Relaxed structures: Li2CdSnS4

In Li2CdSnS4, a fraction x of the Sn atoms was replaced by Ge. Every composition used one cell of 16 atoms with 2 of these sites, and the atoms and the lattice relaxed.

Li2CdSnS4 (Pmn21), relaxed in PBE (SIESTA):
{"group": "Pmn2_1", "cell": {"a": 8.099, "b": 7.056, "c": 6.619}, "sites": [["Cd", "2a", 0, 0.8419, 0.1951], ["Li", "4b", 0.2482, 0.6708, 0.6938], ["S", "2a", 0, 0.1853, 0.3224], ["S", "2a", 0, 0.8393, 0.8047], ["S", "4b", 0.2424, 0.34, 0.8215], ["Sn", "2a", 0, 0.1699, 0.6927]]}

Li4Cd2SnGeS8 (Pm), relaxed in PBE (SIESTA):
{"group": "Pm", "cell": {"a": 6.548, "b": 7.993, "c": 6.995, "beta": 90.24}, "sites": [["Cd", "1a", 0.1984, 0, 0.1487], ["Cd", "1b", 0.693, 0.5, 0.8426], ["Ge", "1a", 0.6956, 0, 0.8288], ["Li", "2c", 0.1929, 0.2462, 0.6731], ["Li", "2c", 0.694, 0.2408, 0.3297], ["S", "1a", 0.3484, 0, 0.8125], ["S", "1a", 0.8036, 0, 0.1377], ["S", "1b", 0.2983, 0.5, 0.8374], ["S", "1b", 0.817, 0.5, 0.1915], ["S", "2c", 0.3199, 0.2552, 0.343], ["S", "2c", 0.8165, 0.2285, 0.6689], ["Sn", "1b", 0.1902, 0.5, 0.1714]]}

Li2CdGeS4 (Pmn21), relaxed in PBEsol (our DFT code):
{"group": "Pmn2_1", "cell": {"a": 7.711, "b": 6.817, "c": 6.364}, "sites": [["Cd", "2a", 0, 0.8515, 0.1955], ["Ge", "2a", 0, 0.1735, 0.6929], ["Li", "4b", 0.2458, 0.671, 0.6932], ["S", "2a", 0, 0.1922, 0.3439], ["S", "2a", 0, 0.863, 0.7977], ["S", "4b", 0.231, 0.3338, 0.8146]]}
